Relaxed structures: PuH3

In PuH3, one Pu atom in 6 was replaced by La, Er or Hf. All runs used one cell of 24 atoms, in which the atoms and the lattice relaxed.

PuH3 (P63/mmc), spin-polarized, relaxed in GAM (VASP):
{"group": "P6_3/mmc", "cell": {"a": 3.875, "c": 6.96}, "sites": [["H", "2b", 0, 0, 0.25], ["H", "4f", "1/3", "2/3", 0.0904], ["Pu", "2d", "1/3", "2/3", 0.75]]}

La substituting for Pu in PuH3 (P63/mmc), 1 in 6, spin-polarized, relaxed in PBEsol (our DFT code):
{"group": "P-62m", "cell": {"a": 6.439, "c": 6.614}, "sites": [["H", "2e", 0, 0, 0.141], ["H", "3f", 0, 0.3296, 0], ["H", "3g", 0, 0.345, 0.5], ["H", "4h", "1/3", "2/3", 0.1542], ["H", "6i", 0, 0.6515, 0.3424], ["La", "1b", 0, 0, 0.5], ["Pu", "2d", "1/3", "2/3", 0.5], ["Pu", "3f", 0, 0.6635, 0]]}

La substituting for Pu in PuH3 (P63/mmc), 1 in 6, spin-polarized, relaxed in GAM (VASP):
{"group": "P-62m", "cell": {"a": 6.762, "c": 7.016}, "sites": [["H", "2e", 0, 0, 0.1524], ["H", "3f", 0, 0.6679, 0], ["H", "3g", 0, 0.6608, 0.5], ["H", "4h", "1/3", "2/3", 0.16], ["H", "6i", 0, 0.3374, 0.338], ["La", "1b", 0, 0, 0.5], ["Pu", "2d", "1/3", "2/3", 0.5], ["Pu", "3f", 0, 0.3341, 0]]}

La substituting for Pu in PuH3 (P63/mmc), 1 in 6, spin-polarized, relaxed in LDA (our DFT code):
{"group": "P-62m", "cell": {"a": 6.385, "c": 6.542}, "sites": [["H", "2e", 0, 0, 0.1395], ["H", "3f", 0, 0.329, 0], ["H", "3g", 0, 0.3458, 0.5], ["H", "4h", "1/3", "2/3", 0.154], ["H", "6i", 0, 0.6498, 0.3428], ["La", "1b", 0, 0, 0.5], ["Pu", "2d", "1/3", "2/3", 0.5], ["Pu", "3f", 0, 0.6628, 0]]}

La substituting for Pu in PuH3 (P63/mmc), 1 in 6, spin-polarized, relaxed in r2SCAN (our DFT code):
{"group": "P-62m", "cell": {"a": 6.582, "c": 6.814}, "sites": [["H", "2e", 0, 0, 0.1479], ["H", "3f", 0, 0.3316, 0], ["H", "3g", 0, 0.342, 0.5], ["H", "4h", "1/3", "2/3", 0.1567], ["H", "6i", 0, 0.6572, 0.3398], ["La", "1b", 0, 0, 0.5], ["Pu", "2d", "1/3", "2/3", 0.5], ["Pu", "3f", 0, 0.665, 0]]}

La substituting for Pu in PuH3 (P63/mmc), 1 in 6, spin-polarized, relaxed in HSE06 (our DFT code):
{"group": "P-62m", "cell": {"a": 6.59, "c": 6.827}, "sites": [["H", "2e", 0, 0, 0.1478], ["H", "3f", 0, 0.3317, 0], ["H", "3g", 0, 0.3413, 0.5], ["H", "4h", "1/3", "2/3", 0.1555], ["H", "6i", 0, 0.6588, 0.3415], ["La", "1b", 0, 0, 0.5], ["Pu", "2d", "1/3", "2/3", 0.5], ["Pu", "3f", 0, 0.6651, 0]]}

Hf substituting for Pu in PuH3 (P63/mmc), 1 in 6, spin-polarized, relaxed in GAM (VASP):
{"group": "P-62m", "cell": {"a": 6.564, "c": 6.849}, "sites": [["H", "2e", 0, 0, 0.1849], ["H", "3f", 0, 0.3371, 0], ["H", "3g", 0, 0.3022, 0.5], ["H", "4h", "1/3", "2/3", 0.1617], ["H", "6i", 0, 0.6964, 0.3497], ["Hf", "1b", 0, 0, 0.5], ["Pu", "2d", "1/3", "2/3", 0.5], ["Pu", "3f", 0, 0.6702, 0]]}

Hf substituting for Pu in PuH3 (P63/mmc), 1 in 6, spin-polarized, relaxed in LDA (our DFT code):
{"group": "P-62m", "cell": {"a": 6.204, "c": 6.374}, "sites": [["H", "2e", 0, 0, 0.1731], ["H", "3f", 0, 0.6617, 0], ["H", "3g", 0, 0.6874, 0.5], ["H", "4h", "1/3", "2/3", 0.1541], ["H", "6i", 0, 0.3155, 0.3507], ["Hf", "1b", 0, 0, 0.5], ["Pu", "2d", "1/3", "2/3", 0.5], ["Pu", "3f", 0, 0.329, 0]]}

Hf substituting for Pu in PuH3 (P63/mmc), 1 in 6, spin-polarized, relaxed in r2SCAN (our DFT code):
{"group": "P-62m", "cell": {"a": 6.384, "c": 6.61}, "sites": [["H", "2e", 0, 0, 0.179], ["H", "3f", 0, 0.3368, 0], ["H", "3g", 0, 0.3075, 0.5], ["H", "4h", "1/3", "2/3", 0.1585], ["H", "6i", 0, 0.6868, 0.349], ["Hf", "1b", 0, 0, 0.5], ["Pu", "2d", "1/3", "2/3", 0.5], ["Pu", "3f", 0, 0.6699, 0]]}

Hf substituting for Pu in PuH3 (P63/mmc), 1 in 6, spin-polarized, relaxed in HSE06 (our DFT code):
{"group": "P-62m", "cell": {"a": 6.394, "c": 6.578}, "sites": [["H", "2e", 0, 0, 0.3226], ["H", "3f", 0, 0.3088, 0], ["H", "3g", 0, 0.3366, 0.5], ["H", "4h", "1/3", "2/3", 0.3429], ["H", "6i", 0, 0.6849, 0.1495], ["Hf", "1a", 0, 0, 0], ["Pu", "2c", "1/3", "2/3", 0], ["Pu", "3g", 0, 0.6696, 0.5]]}
